Relaxed structures: InGaSb2

In InGaSb2, one Sb atom in 18 (next to 2 Ga and 2 In) was replaced by As, Se or Te. All runs used one cell of 36 atoms, in which the atoms and the lattice relaxed.

InGaSb2 (P1), relaxed in PBEsol:
36
Lattice="4.2418 -3.1695 8.49 -2.8032 6.3146 8.4687 -7.0563 -9.4925 -0.0008" pbc="T T T"
In -2.83 -3.163 1.481
Sb -0.635 -1.589 2.245
Ga -5.647 -6.336 2.909
Sb -3.534 -4.86 3.615
Ga -1.404 -0.019 4.239
Sb -6.33 -8.027 4.86
Ga -4.219 -9.5 5.576
Ga -4.215 -3.175 5.569
Sb -2.177 -7.919 6.238
Sb -2.174 -1.593 6.232
In -7.034 -6.334 6.996
In 0.018 -3.167 7.004
Sb -4.91 -4.64 7.675
Sb 2.142 -1.473 7.682
Sb -4.906 1.686 7.668
In -2.815 -12.652 8.491
In -2.811 -6.326 8.484
In -2.807 -0.001 8.477
Sb -0.711 -4.638 9.284
Sb -7.76 -1.48 9.269
Sb -0.707 1.687 9.277
In -5.637 -3.174 9.956
In 1.416 -0.007 9.964
Sb -3.446 -7.926 10.727
Sb -3.442 -1.6 10.72
Ga -1.401 -3.18 11.392
Ga -1.398 3.146 11.386
Sb -6.341 -4.871 12.09
Sb 0.712 -1.704 12.098
Ga -4.214 -6.355 12.721
Ga -4.211 -0.03 12.715
Sb -2.084 -4.871 13.343
Sb -2.081 1.455 13.336
Ga 0.03 -0.019 14.053
Sb 2.072 1.563 14.715
In -2.789 -3.178 15.48

As substituting for Sb (next to 2 Ga and 2 In) in InGaSb2 (P1), 1 in 18, relaxed in PBEsol:
36
Lattice="4.2276 -3.1399 8.4543 -2.7955 6.2968 8.4491 -7.0319 -9.4434 -0.0158" pbc="T T T"
In -2.848 -3.117 1.478
Sb -0.641 -1.578 2.265
Ga -5.629 -6.29 2.881
Sb -3.496 -4.859 3.583
Ga -1.428 -0.004 4.247
Sb -6.321 -7.967 4.839
Ga -4.209 -9.446 5.533
Ga -4.188 -3.157 5.52
Sb -2.158 -7.875 6.159
Sb -2.185 -1.571 6.253
In 0.016 -3.158 6.948
In -7.014 -6.291 6.986
Sb -4.9 -4.571 7.655
Sb 2.142 -1.47 7.651
Sb -4.895 1.677 7.679
In -2.795 -6.27 8.395
In -9.805 -3.143 8.453
In -2.846 -0.055 8.558
Sb -0.742 -4.562 9.252
Sb -7.699 -1.463 9.254
Sb -0.732 1.665 9.261
In 1.415 0.004 9.923
In -5.502 -3.061 9.953
Sb -3.431 -7.856 10.652
As -3.429 -1.57 10.691
Ga -1.508 -3.06 11.31
Ga -1.375 3.157 11.346
Sb -6.297 -4.804 12.027
Sb 0.668 -1.677 12.046
Ga -4.147 -0.086 12.558
Ga -4.193 -6.302 12.658
Sb -2.075 -4.809 13.261
Sb -2.068 1.441 13.271
Ga 0.039 -0.012 14.017
Sb 2.065 1.577 14.671
In -2.78 -3.148 15.416

Se substituting for Sb (next to 2 Ga and 2 In) in InGaSb2 (P1), 1 in 18, relaxed in PBEsol:
36
Lattice="4.2344 -3.142 8.4836 -2.7979 6.3279 8.4874 -7.0521 -9.4846 -0.0246" pbc="T T T"
In -2.847 -3.108 1.493
Sb -0.642 -1.567 2.277
Ga -5.655 -6.322 2.903
Sb -3.527 -4.862 3.578
Ga -1.433 0 4.27
Sb -6.351 -7.996 4.859
Ga -4.238 -9.478 5.544
Ga -4.201 -3.169 5.535
Sb -2.174 -7.917 6.175
Sb -2.187 -1.592 6.263
In -7.038 -6.318 7.012
In 0.033 -3.159 6.963
Sb -4.903 -4.598 7.668
Sb 2.159 -1.472 7.674
Sb -4.937 1.709 7.716
In -2.802 -6.306 8.423
In -9.814 -3.156 8.484
In -2.826 0.018 8.507
Sb -0.749 -4.58 9.253
Sb -7.726 -1.436 9.285
Sb -0.713 1.684 9.318
In -5.592 -3.117 9.956
In 1.43 -0.002 9.951
Sb -3.447 -7.889 10.684
Se -3.44 -1.564 10.735
Ga -1.434 -3.134 11.373
Ga -1.376 3.195 11.39
Sb -6.307 -4.816 12.088
Sb 0.676 -1.656 12.097
Ga -4.211 -6.34 12.695
Ga -4.181 -0.017 12.679
Sb -2.105 -4.836 13.321
Sb -2.052 1.467 13.317
Ga 0.048 -0.002 14.081
Sb 2.071 1.598 14.733
In -2.784 -3.147 15.463

Te substituting for Sb (next to 2 Ga and 2 In) in InGaSb2 (P1), 1 in 18, relaxed in PBEsol:
36
Lattice="4.2503 -3.1545 8.5144 -2.8131 6.3526 8.5203 -7.0743 -9.5152 -0.024" pbc="T T T"
In -2.83 -3.142 1.491
Sb -0.638 -1.571 2.262
Ga -5.672 -6.349 2.917
Sb -3.562 -4.853 3.606
Ga -1.432 -6.291 4.316
Ga -1.413 -0.007 4.263
Sb -6.363 -8.029 4.873
Ga -4.246 -9.506 5.567
Ga -4.228 -3.17 5.574
Sb -2.192 -7.94 6.244
Sb -2.179 -1.602 6.25
In -7.058 -6.333 7.015
In 0.037 -3.154 7.011
Sb -4.915 -4.638 7.687
Sb 2.158 -1.459 7.706
Sb -4.954 1.729 7.719
In -2.79 0.085 8.431
In -2.818 -6.335 8.497
In -9.876 -3.156 8.497
Sb -0.722 -4.63 9.283
Sb -7.792 -1.433 9.307
Sb -0.697 1.718 9.342
In -5.727 -3.202 9.955
In 1.43 0.006 9.99
Sb -3.462 -7.922 10.749
Te -3.457 -1.57 10.766
Ga -1.332 -3.221 11.445
Ga -1.403 3.201 11.434
Sb -6.354 -4.85 12.148
Sb 0.714 -1.659 12.149
Ga -4.231 -6.359 12.748
Sb -2.114 -4.862 13.396
Sb -2.07 1.5 13.39
Ga 0.037 0.013 14.118
Sb 2.073 1.605 14.785
In -2.794 -3.147 15.523
